Crystal record: ZrZnSi (P-62m)

ZrZnSi was modelled from ZrRuSi (P-62m) by replacing Ru by Zn.

Method
Structure relaxed by r2SCAN in the program VASP. Relaxed separately: PBEsol (GPAW) and the machine-learned potential MACE-MPA-0.

Computing times, on virtual CPUs of a shared server
Method | k-points | One run
r2SCAN (VASP) | 6×6×9 | not given
PBEsol (GPAW) | 6×6×9 | 3.2 min on 2 CPUs
TPSS (VASP) | 6×6×9 | not given
MACE-MPA-0 | n/a | under 1 s on 1 CPU
One run is the wall time to compute the 9-atom cell from scratch, at fixed geometry with those k-points, plus any analysis of its bands, orbitals and charges, which differs between methods.

The density of states is a broadened average over interpolated bands, and can be 20% or more from the value at the Fermi level itself.

Structure
{"space_group": "P-62m (No. 189)", "abc_angstrom": [6.753, 6.753, 3.761], "angles": [90, 90, 120], "sites": [["Si", "1b", 0, 0, 0.5], ["Si", "2c", 0.3333, 0.6667, 0], ["Zr", "3g", 0, 0.6085, 0.5], ["Zn", "3f", 0, 0.2603, 0]]}

Stability
At 0 K, MACE-MPA-0 finds no imaginary vibration in a supercell of 72 atoms.

Properties
Property | r2SCAN | PBEsol | MACE-MPA-0
Formation energy (eV/atom) | −0.554 | −0.592 | −0.524
Volume per atom (Å³) | 16.50 | 16.12 | 16.83
Bulk modulus (GPa) | n/a | n/a | 116
Density of states at E_F (states/eV per atom) | 0.27 | 0.31 | n/a

It has no band gap in r2SCAN, and the states at the Fermi level are mainly Zr d.